Tetragonal WPtNi2Ge2 from first principles

This crystal was built from WPdNi2Ge2 (P4mm; itself made from PdNiGe by substitution) by replacing Pd by Pt.

Method
Our DFT code relaxed the cell in r2SCAN, with our DFT code's soft PAW datasets, plane waves to 500 eV, Gaussian smearing of 0.1 eV. A copy was also relaxed with the hybrid HSE06 (our DFT code), PBEsol (our DFT code) and the machine-learned potential PET-OMat-S.

Computing times, on virtual CPUs of a shared Intel Xeon server
Method | k-points | One run
r2SCAN (our DFT code) | 10×10×6 | 1.8 min on 1 CPU
r2SCAN (VASP) | 10×10×6 | not given
PBEsol (our DFT code) | 10×10×6 | 79 s on 1 CPU
r2SCAN+rVV10 (our DFT code) | 10×10×6 | 46 s on 1 CPU
HSE06 (our DFT code) | 8×8×5 | 68 s on 4 CPUs
HISS (our DFT code) | 8×8×5 | 95 s on 4 CPUs
PET-OMat-S | n/a | under 1 s on 1 CPU
PBEsol+DMFT (w2dynamics) | 14×14×8 | not given
One run is the wall time to compute the 6-atom cell from scratch, at fixed geometry with those k-points, plus any analysis of its bands, orbitals and charges, which differs between methods. DMFT's k-points and times are for primitive cells, which can have fewer atoms, and one run covers its bands and all the iterations of its loop.

The properties listed below are for a state with no moment on Ni. HSE06 tends to make a metal's bands too wide and its moments too large, so a GGA is often nearer to measurement. The density of states is a broadened average over interpolated bands, and can be 20% or more from the value at the Fermi level itself.

Properties
Formation energy (eV/atom): r2SCAN gives −0.077, HSE06 gives −0.137, PBEsol gives −0.148, PET-OMat-S gives −0.084
Volume per atom (Å³): r2SCAN gives 13.60, HSE06 gives 13.49, PBEsol gives 13.45, PET-OMat-S gives 13.96
Bulk modulus (GPa): PET-OMat-S gives 190
Density of states at E_F (states/eV per atom): r2SCAN gives 0.66, HSE06 gives 0.39, PBEsol gives 0.70

It has no band gap in r2SCAN, and the states at the Fermi level are mainly Ni d and W d. It has none in HSE06 or HISS either. Dynamical mean-field theory (PBEsol+DMFT in w2dynamics; U = 8.5 eV and J = 0.93 eV on Ni d) describes the paramagnet at 600 K. Such results depend on U and J. The paramagnet is a Fermi liquid. It has a mass enhancement of 1.1 and no large unscreened d moment.

Stability
At 0 K, PET-OMat-S finds no imaginary vibration in a supercell of 48 atoms.

Structure
Tetragonal, P4mm (No. 99), with a = 3.648 Å, c = 6.133 Å
Ni 2c (0, 1/2, 0.995)
Ge 1b (1/2, 1/2, 0.251), 1a (0, 0, 0.750)
Pt 1a (0, 0, 0.350)
W 1b (1/2, 1/2, 0.658)